Relaxed structures: Hf2Zr4CN5

In Hf2Zr4CN5, one N atom in 20 (site 1 of 3) was replaced by O, S or As. All runs used one cell of 48 atoms, in which the atoms and the lattice relaxed.

Hf2Zr4CN5 (Pmmm), relaxed in r2SCAN+D3(BJ):
{"group": "Pmmm", "cell": {"a": 3.236, "b": 4.561, "c": 9.721}, "sites": [["C", "1a", 0, 0, 0], ["Hf", "2r", 0, 0.5, 0.3351], ["N", "1h", 0.5, 0.5, 0.5], ["N", "2q", 0, 0, 0.3354], ["N", "2t", 0.5, 0.5, 0.1742], ["Zr", "1d", 0.5, 0, 0.5], ["Zr", "1e", 0, 0.5, 0], ["Zr", "2s", 0.5, 0, 0.1647]]}

Hf2Zr4CN5 (Pmmm), relaxed in HSE06:
{"group": "Pmmm", "cell": {"a": 3.236, "b": 4.559, "c": 9.716}, "sites": [["C", "1a", 0, 0, 0], ["Hf", "2r", 0, 0.5, 0.335], ["N", "1h", 0.5, 0.5, 0.5], ["N", "2q", 0, 0, 0.3353], ["N", "2t", 0.5, 0.5, 0.1733], ["Zr", "1d", 0.5, 0, 0.5], ["Zr", "1e", 0, 0.5, 0], ["Zr", "2s", 0.5, 0, 0.1644]]}

O substituting for N (site 1 of 3) in Hf2Zr4CN5 (Pmmm), 1 in 20, relaxed in r2SCAN:
{"group": "Fmm2", "cell": {"a": 9.167, "b": 12.99, "c": 19.497}, "sites": [["C", "4a", 0, 0, 0.5004], ["C", "4a", 0, 0, 0], ["C", "8c", 0, 0.2494, 0.5], ["Hf", "8b", 0.25, 0.25, 0.1675], ["Hf", "8b", 0.25, 0.25, 0.3322], ["Hf", "8d", 0.2366, 0, 0.1677], ["Hf", "8d", 0.25, 0, 0.3324], ["N", "4a", 0, 0, 0.1668], ["N", "4a", 0, 0, 0.3328], ["N", "4a", 0, 0, 0.8314], ["N", "8c", 0, 0.2485, 0.6674], ["N", "8c", 0, 0.2488, 0.8325], ["N", "16e", 0.2477, 0.1243, 0.7498], ["N", "16e", 0.2485, 0.1242, 0.5875], ["N", "16e", 0.2499, 0.1249, 0.9127], ["O", "4a", 0, 0, 0.669], ["Zr", "8b", 0.25, 0.25, 0.4999], ["Zr", "8c", 0, 0.1251, 0.2503], ["Zr", "8c", 0, 0.1251, 0.9181], ["Zr", "8c", 0, 0.1251, 0.4171], ["Zr", "8c", 0, 0.1255, 0.0822], ["Zr", "8c", 0, 0.1277, 0.5803], ["Zr", "8c", 0, 0.129, 0.7519], ["Zr", "8d", 0.2495, 0, 0.5003]]}

O substituting for N (site 1 of 3) in Hf2Zr4CN5 (Pmmm), 1 in 20, relaxed in PBEsol:
{"group": "Fmm2", "cell": {"a": 9.102, "b": 12.904, "c": 19.349}, "sites": [["C", "4a", 0, 0, 0], ["C", "4a", 0, 0, 0.5003], ["C", "8c", 0, 0.2494, 0.5], ["Hf", "8b", 0.25, 0.25, 0.1673], ["Hf", "8b", 0.25, 0.25, 0.3324], ["Hf", "8d", 0.2385, 0, 0.1675], ["Hf", "8d", 0.2494, 0, 0.8326], ["N", "4a", 0, 0, 0.167], ["N", "4a", 0, 0, 0.3327], ["N", "4a", 0, 0, 0.8319], ["N", "8c", 0, 0.2489, 0.6674], ["N", "8c", 0, 0.2491, 0.8325], ["N", "16e", 0.2484, 0.1245, 0.7499], ["N", "16e", 0.2488, 0.1245, 0.5866], ["N", "16e", 0.25, 0.125, 0.9135], ["O", "4a", 0, 0, 0.6685], ["Zr", "8b", 0.25, 0.25, 0.4999], ["Zr", "8c", 0, 0.125, 0.9175], ["Zr", "8c", 0, 0.1251, 0.4167], ["Zr", "8c", 0, 0.1252, 0.2503], ["Zr", "8c", 0, 0.1254, 0.0827], ["Zr", "8c", 0, 0.1275, 0.5809], ["Zr", "8c", 0, 0.1283, 0.7518], ["Zr", "8d", 0.2495, 0, 0.5003]]}

O substituting for N (site 1 of 3) in Hf2Zr4CN5 (Pmmm), 1 in 20, relaxed in r2SCAN+D3(BJ):
{"group": "Fmm2", "cell": {"a": 9.136, "b": 12.946, "c": 19.43}, "sites": [["C", "4a", 0, 0, 0.5003], ["C", "4a", 0, 0, 0], ["C", "8c", 0, 0.2494, 0.5], ["Hf", "8b", 0.25, 0.25, 0.1675], ["Hf", "8b", 0.25, 0.25, 0.3321], ["Hf", "8d", 0.2372, 0, 0.1677], ["Hf", "8d", 0.2498, 0, 0.8324], ["N", "4a", 0, 0, 0.1669], ["N", "4a", 0, 0, 0.3328], ["N", "4a", 0, 0, 0.8315], ["N", "8c", 0, 0.2486, 0.6674], ["N", "8c", 0, 0.2489, 0.8325], ["N", "16e", 0.2479, 0.1243, 0.7498], ["N", "16e", 0.2485, 0.1243, 0.5874], ["N", "16e", 0.25, 0.125, 0.9128], ["O", "4a", 0, 0, 0.6688], ["Zr", "8b", 0.25, 0.25, 0.4999], ["Zr", "8c", 0, 0.125, 0.918], ["Zr", "8c", 0, 0.1251, 0.417], ["Zr", "8c", 0, 0.1251, 0.2503], ["Zr", "8c", 0, 0.1254, 0.0823], ["Zr", "8c", 0, 0.1276, 0.5804], ["Zr", "8c", 0, 0.1287, 0.7519], ["Zr", "8d", 0.2495, 0, 0.5003]]}

O substituting for N (site 1 of 3) in Hf2Zr4CN5 (Pmmm), 1 in 20, relaxed in HSE06:
{"group": "Fmm2", "cell": {"a": 9.132, "b": 12.946, "c": 19.417}, "sites": [["C", "4a", 0, 0, 0.5004], ["C", "4a", 0, 0, 0], ["C", "8c", 0, 0.2494, 0.5], ["Hf", "8b", 0.25, 0.25, 0.1675], ["Hf", "8b", 0.25, 0.25, 0.3322], ["Hf", "8d", 0.2368, 0, 0.1677], ["Hf", "8d", 0.2499, 0, 0.3324], ["N", "4a", 0, 0, 0.1667], ["N", "4a", 0, 0, 0.3329], ["N", "4a", 0, 0, 0.8314], ["N", "8c", 0, 0.2485, 0.6674], ["N", "8c", 0, 0.2487, 0.8325], ["N", "16e", 0.2474, 0.1243, 0.7499], ["N", "16e", 0.2484, 0.1243, 0.5869], ["N", "16e", 0.25, 0.125, 0.9132], ["O", "4a", 0, 0, 0.669], ["Zr", "8b", 0.25, 0.25, 0.4999], ["Zr", "8c", 0, 0.1249, 0.2503], ["Zr", "8c", 0, 0.1251, 0.9182], ["Zr", "8c", 0, 0.1251, 0.4171], ["Zr", "8c", 0, 0.1254, 0.0822], ["Zr", "8c", 0, 0.1278, 0.5801], ["Zr", "8c", 0, 0.1289, 0.752], ["Zr", "8d", 0.2495, 0, 0.5003]]}

S substituting for N (site 1 of 3) in Hf2Zr4CN5 (Pmmm), 1 in 20, relaxed in r2SCAN:
{"group": "Fmm2", "cell": {"a": 9.22, "b": 13.069, "c": 19.628}, "sites": [["C", "4a", 0, 0, 0.4996], ["C", "4a", 0, 0, 0.9997], ["C", "8c", 0, 0.2482, 0.9981], ["Hf", "8b", 0.25, 0.25, 0.1674], ["Hf", "8b", 0.25, 0.25, 0.3331], ["Hf", "8d", 0.2306, 0, 0.1678], ["Hf", "8d", 0.2486, 0, 0.8325], ["N", "4a", 0, 0, 0.1665], ["N", "4a", 0, 0, 0.3331], ["N", "4a", 0, 0, 0.8322], ["N", "8c", 0, 0.2475, 0.3347], ["N", "8c", 0, 0.2489, 0.1674], ["N", "16e", 0.2498, 0.1256, 0.7508], ["N", "16e", 0.2498, 0.1257, 0.0867], ["N", "16e", 0.2499, 0.1245, 0.9126], ["S", "4a", 0, 0, 0.6679], ["Zr", "8b", 0.25, 0.25, 0.4992], ["Zr", "8c", 0, 0.1241, 0.251], ["Zr", "8c", 0, 0.1243, 0.9181], ["Zr", "8c", 0, 0.1247, 0.4167], ["Zr", "8c", 0, 0.1251, 0.0815], ["Zr", "8c", 0, 0.1326, 0.5769], ["Zr", "8c", 0, 0.1354, 0.7557], ["Zr", "8d", 0.2495, 0, 0.5002]]}

S substituting for N (site 1 of 3) in Hf2Zr4CN5 (Pmmm), 1 in 20, relaxed in PBEsol:
{"group": "Fmm2", "cell": {"a": 9.154, "b": 12.981, "c": 19.475}, "sites": [["C", "4a", 0, 0, 0.4997], ["C", "4a", 0, 0, 0.9998], ["C", "8c", 0, 0.2482, 0.9981], ["Hf", "8b", 0.25, 0.25, 0.1673], ["Hf", "8b", 0.25, 0.25, 0.3333], ["Hf", "8d", 0.232, 0, 0.1675], ["Hf", "8d", 0.2487, 0, 0.8326], ["N", "4a", 0, 0, 0.1669], ["N", "4a", 0, 0, 0.3329], ["N", "4a", 0, 0, 0.8324], ["N", "8c", 0, 0.2474, 0.3347], ["N", "8c", 0, 0.2489, 0.1674], ["N", "16e", 0.2497, 0.1257, 0.0859], ["N", "16e", 0.2499, 0.1256, 0.2507], ["N", "16e", 0.2499, 0.1246, 0.9134], ["S", "4a", 0, 0, 0.6677], ["Zr", "8b", 0.25, 0.25, 0.4992], ["Zr", "8c", 0, 0.1243, 0.9175], ["Zr", "8c", 0, 0.1245, 0.2509], ["Zr", "8c", 0, 0.1247, 0.4165], ["Zr", "8c", 0, 0.1251, 0.0819], ["Zr", "8c", 0, 0.1326, 0.5775], ["Zr", "8c", 0, 0.1347, 0.7555], ["Zr", "8d", 0.2496, 0, 0.5002]]}

S substituting for N (site 1 of 3) in Hf2Zr4CN5 (Pmmm), 1 in 20, relaxed in r2SCAN+D3(BJ):
{"group": "Fmm2", "cell": {"a": 9.189, "b": 13.025, "c": 19.559}, "sites": [["C", "4a", 0, 0, 0.4996], ["C", "4a", 0, 0, 0.9997], ["C", "8c", 0, 0.2482, 0.9981], ["Hf", "8b", 0.25, 0.25, 0.1675], ["Hf", "8b", 0.25, 0.25, 0.3331], ["Hf", "8d", 0.2311, 0, 0.1678], ["Hf", "8d", 0.2487, 0, 0.8325], ["N", "4a", 0, 0, 0.1666], ["N", "4a", 0, 0, 0.3331], ["N", "4a", 0, 0, 0.8323], ["N", "8c", 0, 0.2475, 0.3347], ["N", "8c", 0, 0.2489, 0.1674], ["N", "16e", 0.2498, 0.1257, 0.0866], ["N", "16e", 0.2499, 0.1245, 0.9127], ["N", "16e", 0.2499, 0.1256, 0.7508], ["S", "4a", 0, 0, 0.6679], ["Zr", "8b", 0.25, 0.25, 0.4992], ["Zr", "8c", 0, 0.1242, 0.251], ["Zr", "8c", 0, 0.1243, 0.9179], ["Zr", "8c", 0, 0.1247, 0.4167], ["Zr", "8c", 0, 0.1251, 0.0815], ["Zr", "8c", 0, 0.1326, 0.577], ["Zr", "8c", 0, 0.1352, 0.7556], ["Zr", "8d", 0.2496, 0, 0.5002]]}

S substituting for N (site 1 of 3) in Hf2Zr4CN5 (Pmmm), 1 in 20, relaxed in HSE06:
{"group": "Fmm2", "cell": {"a": 9.187, "b": 13.022, "c": 19.545}, "sites": [["C", "4a", 0, 0, 0.4996], ["C", "4a", 0, 0, 0.9998], ["C", "8c", 0, 0.2483, 0.9982], ["Hf", "8b", 0.25, 0.25, 0.1674], ["Hf", "8b", 0.25, 0.25, 0.3331], ["Hf", "8d", 0.2307, 0, 0.1677], ["Hf", "8d", 0.2485, 0, 0.8325], ["N", "4a", 0, 0, 0.1665], ["N", "4a", 0, 0, 0.3331], ["N", "4a", 0, 0, 0.8323], ["N", "8c", 0, 0.2477, 0.3347], ["N", "8c", 0, 0.249, 0.1673], ["N", "16e", 0.2497, 0.1256, 0.7508], ["N", "16e", 0.2498, 0.1257, 0.0861], ["N", "16e", 0.2499, 0.1245, 0.9132], ["S", "4a", 0, 0, 0.6679], ["Zr", "8b", 0.25, 0.25, 0.4993], ["Zr", "8c", 0, 0.1239, 0.251], ["Zr", "8c", 0, 0.1244, 0.9181], ["Zr", "8c", 0, 0.1247, 0.4166], ["Zr", "8c", 0, 0.125, 0.0814], ["Zr", "8c", 0, 0.1326, 0.5768], ["Zr", "8c", 0, 0.1354, 0.7557], ["Zr", "8d", 0.2495, 0, 0.5002]]}

As substituting for N (site 1 of 3) in Hf2Zr4CN5 (Pmmm), 1 in 20, relaxed in r2SCAN:
{"group": "Fmm2", "cell": {"a": 9.241, "b": 13.1, "c": 19.687}, "sites": [["As", "4a", 0, 0, 0.6675], ["C", "4a", 0, 0, 0.4992], ["C", "4a", 0, 0, 0.9996], ["C", "8c", 0, 0.2474, 0.9976], ["Hf", "8b", 0.25, 0.25, 0.1674], ["Hf", "8b", 0.25, 0.25, 0.3336], ["Hf", "8d", 0.2302, 0, 0.1678], ["Hf", "8d", 0.2486, 0, 0.8325], ["N", "4a", 0, 0, 0.1666], ["N", "4a", 0, 0, 0.3332], ["N", "4a", 0, 0, 0.8329], ["N", "8c", 0, 0.2466, 0.3351], ["N", "8c", 0, 0.2475, 0.1676], ["N", "16e", 0.2485, 0.1265, 0.0863], ["N", "16e", 0.2493, 0.1264, 0.2512], ["N", "16e", 0.2499, 0.1243, 0.9126], ["Zr", "8b", 0.25, 0.25, 0.4989], ["Zr", "8c", 0, 0.1239, 0.2514], ["Zr", "8c", 0, 0.1241, 0.9179], ["Zr", "8c", 0, 0.1245, 0.4168], ["Zr", "8c", 0, 0.125, 0.081], ["Zr", "8c", 0, 0.1336, 0.5763], ["Zr", "8c", 0, 0.136, 0.7563], ["Zr", "8d", 0.2495, 0, 0.5001]]}

As substituting for N (site 1 of 3) in Hf2Zr4CN5 (Pmmm), 1 in 20, relaxed in PBEsol:
{"group": "Fmm2", "cell": {"a": 9.177, "b": 13.01, "c": 19.537}, "sites": [["As", "4a", 0, 0, 0.6675], ["C", "4a", 0, 0, 0.4994], ["C", "4a", 0, 0, 0.9996], ["C", "8c", 0, 0.2473, 0.9975], ["Hf", "8b", 0.25, 0.25, 0.1673], ["Hf", "8b", 0.25, 0.25, 0.3338], ["Hf", "8d", 0.2306, 0, 0.1674], ["Hf", "8d", 0.2486, 0, 0.8326], ["N", "4a", 0, 0, 0.1669], ["N", "4a", 0, 0, 0.333], ["N", "4a", 0, 0, 0.8329], ["N", "8c", 0, 0.2464, 0.3353], ["N", "8c", 0, 0.2477, 0.1676], ["N", "16e", 0.2488, 0.1263, 0.0855], ["N", "16e", 0.2492, 0.1262, 0.2511], ["N", "16e", 0.2499, 0.1243, 0.9135], ["Zr", "8b", 0.25, 0.25, 0.4989], ["Zr", "8c", 0, 0.124, 0.9174], ["Zr", "8c", 0, 0.1242, 0.2513], ["Zr", "8c", 0, 0.1244, 0.4165], ["Zr", "8c", 0, 0.1249, 0.0815], ["Zr", "8c", 0, 0.1339, 0.5766], ["Zr", "8c", 0, 0.1359, 0.7564], ["Zr", "8d", 0.2496, 0, 0.5]]}

As substituting for N (site 1 of 3) in Hf2Zr4CN5 (Pmmm), 1 in 20, relaxed in r2SCAN+D3(BJ):
{"group": "Fmm2", "cell": {"a": 9.21, "b": 13.056, "c": 19.617}, "sites": [["As", "4a", 0, 0, 0.6675], ["C", "4a", 0, 0, 0.4992], ["C", "4a", 0, 0, 0.9996], ["C", "8c", 0, 0.2474, 0.9976], ["Hf", "8b", 0.25, 0.25, 0.1674], ["Hf", "8b", 0.25, 0.25, 0.3336], ["Hf", "8d", 0.2304, 0, 0.1677], ["Hf", "8d", 0.2487, 0, 0.8325], ["N", "4a", 0, 0, 0.1666], ["N", "4a", 0, 0, 0.3332], ["N", "4a", 0, 0, 0.8329], ["N", "8c", 0, 0.2465, 0.3352], ["N", "8c", 0, 0.2475, 0.1676], ["N", "16e", 0.2486, 0.1265, 0.0862], ["N", "16e", 0.2493, 0.1263, 0.2512], ["N", "16e", 0.2499, 0.1243, 0.9128], ["Zr", "8b", 0.25, 0.25, 0.4989], ["Zr", "8c", 0, 0.124, 0.2513], ["Zr", "8c", 0, 0.124, 0.9178], ["Zr", "8c", 0, 0.1245, 0.4168], ["Zr", "8c", 0, 0.1249, 0.0811], ["Zr", "8c", 0, 0.1336, 0.5764], ["Zr", "8c", 0, 0.1359, 0.7563], ["Zr", "8d", 0.2495, 0, 0.5001]]}

As substituting for N (site 1 of 3) in Hf2Zr4CN5 (Pmmm), 1 in 20, relaxed in HSE06:
{"group": "Fmm2", "cell": {"a": 9.209, "b": 13.054, "c": 19.605}, "sites": [["As", "4a", 0, 0, 0.6674], ["C", "4a", 0, 0, 0.4992], ["C", "4a", 0, 0, 0.9997], ["C", "8c", 0, 0.2475, 0.9976], ["Hf", "8b", 0.25, 0.25, 0.1674], ["Hf", "8b", 0.25, 0.25, 0.3337], ["Hf", "8d", 0.23, 0, 0.1678], ["Hf", "8d", 0.2487, 0, 0.8325], ["N", "4a", 0, 0, 0.1664], ["N", "4a", 0, 0, 0.3333], ["N", "4a", 0, 0, 0.833], ["N", "8c", 0, 0.2468, 0.3351], ["N", "8c", 0, 0.2475, 0.1675], ["N", "16e", 0.2485, 0.1264, 0.0857], ["N", "16e", 0.2495, 0.1263, 0.2513], ["N", "16e", 0.2499, 0.1243, 0.9132], ["Zr", "8b", 0.25, 0.25, 0.4989], ["Zr", "8c", 0, 0.1238, 0.2514], ["Zr", "8c", 0, 0.1241, 0.918], ["Zr", "8c", 0, 0.1245, 0.4168], ["Zr", "8c", 0, 0.125, 0.081], ["Zr", "8c", 0, 0.1336, 0.5762], ["Zr", "8c", 0, 0.136, 0.7563], ["Zr", "8d", 0.2495, 0, 0.5001]]}
